Relaxed structures: WNiP

In WNiP, a fraction x of the W atoms was replaced by Mo. Every composition used one cell of 9 atoms with 3 of these sites, and the atoms and the lattice relaxed.

WNiP (P-62m), relaxed in BEEF-vdW (VASP):
{"group": "P-62m", "cell": {"a": 5.851, "c": 3.78}, "sites": [["Ni", "3g", 0, 0.7479, 0.5], ["P", "1a", 0, 0, 0], ["P", "2d", "1/3", "2/3", 0.5], ["W", "3f", 0, 0.4142, 0]]}

MoW2Ni3P3 (Amm2), relaxed in PBEsol (our DFT code) (doubtful: the result may have an error that comes from the set-up or the analysis):
{"group": "Amm2", "cell": {"a": 3.734, "b": 10.047, "c": 5.772}, "sites": [["Mo", "2a", 0, 0, 0.4151], ["Ni", "2b", 0.5, 0, 0.7499], ["Ni", "4e", 0.5, 0.1264, 0.125], ["P", "2a", 0, 0, 0.9999], ["P", "4e", 0.5, 0.166, 0.4998], ["W", "4d", 0, 0.2073, 0.7927]]}

MoW2Ni3P3 (Amm2), relaxed in BEEF-vdW (VASP) (doubtful: the result may have an error that comes from the set-up or the analysis):
{"group": "Amm2", "cell": {"a": 3.765, "b": 10.178, "c": 5.84}, "sites": [["Mo", "2a", 0, 0, 0.4142], ["Ni", "2b", 0.5, 0, 0.7498], ["Ni", "4e", 0.5, 0.1264, 0.1251], ["P", "2a", 0, 0, 0.9995], ["P", "4e", 0.5, 0.1661, 0.5], ["W", "4d", 0, 0.2069, 0.7931]]}

MoW2Ni3P3 (Amm2), relaxed in HSE06 (our DFT code) (doubtful: the result may have an error that comes from the set-up or the analysis):
{"group": "Amm2", "cell": {"a": 3.758, "b": 10.021, "c": 5.752}, "sites": [["Mo", "2a", 0, 0, 0.4176], ["Ni", "2b", 0.5, 0, 0.7505], ["Ni", "4e", 0.5, 0.128, 0.1254], ["P", "2a", 0, 0, 0.0004], ["P", "4e", 0.5, 0.1651, 0.498], ["W", "4d", 0, 0.2067, 0.7924]]}

Mo2WNi3P3 (Amm2), relaxed in PBEsol (our DFT code) (doubtful: the result may have an error that comes from the set-up or the analysis):
{"group": "Amm2", "cell": {"a": 3.721, "b": 10.006, "c": 5.803}, "sites": [["Mo", "4d", 0, 0.2074, 0.2074], ["Ni", "2b", 0.5, 0, 0.2522], ["Ni", "4e", 0.5, 0.1247, 0.8739], ["P", "2a", 0, 0, 0.9999], ["P", "4e", 0.5, 0.1674, 0.4998], ["W", "2a", 0, 0, 0.5856]]}

Mo2WNi3P3 (Amm2), relaxed in BEEF-vdW (VASP) (doubtful: the result may have an error that comes from the set-up or the analysis):
{"group": "Amm2", "cell": {"a": 3.752, "b": 10.127, "c": 5.881}, "sites": [["Mo", "4d", 0, 0.207, 0.207], ["Ni", "2b", 0.5, 0, 0.2522], ["Ni", "4e", 0.5, 0.1249, 0.874], ["P", "2a", 0, 0, 0.9995], ["P", "4e", 0.5, 0.1672, 0.5], ["W", "2a", 0, 0, 0.5864]]}

Mo2WNi3P3 (Amm2), relaxed in HSE06 (our DFT code) (doubtful: the result may have an error that comes from the set-up or the analysis):
{"group": "Amm2", "cell": {"a": 3.741, "b": 9.966, "c": 5.789}, "sites": [["Mo", "4d", 0, 0.2082, 0.2071], ["Ni", "2b", 0.5, 0, 0.255], ["Ni", "4e", 0.5, 0.1247, 0.8731], ["P", "2a", 0, 0, 0.0005], ["P", "4e", 0.5, 0.1679, 0.4987], ["W", "2a", 0, 0, 0.5867]]}

MoNiP (P-62m), relaxed in r2SCAN (our DFT code):
{"group": "P-62m", "cell": {"a": 5.808, "c": 3.735}, "sites": [["Mo", "3f", 0, 0.4141, 0], ["Ni", "3g", 0, 0.7492, 0.5], ["P", "1a", 0, 0, 0], ["P", "2d", "1/3", "2/3", 0.5]]}

MoNiP (P-62m), relaxed in BEEF-vdW (VASP):
{"group": "P-62m", "cell": {"a": 5.867, "c": 3.743}, "sites": [["Mo", "3f", 0, 0.4139, 0], ["Ni", "3g", 0, 0.7496, 0.5], ["P", "1a", 0, 0, 0], ["P", "2d", "1/3", "2/3", 0.5]]}

MoNiP (P-62m), relaxed in HSE06 (our DFT code):
{"group": "P-62m", "cell": {"a": 5.774, "c": 3.728}, "sites": [["Mo", "3f", 0, 0.415, 0], ["Ni", "3g", 0, 0.7489, 0.5], ["P", "1a", 0, 0, 0], ["P", "2d", "1/3", "2/3", 0.5]]}
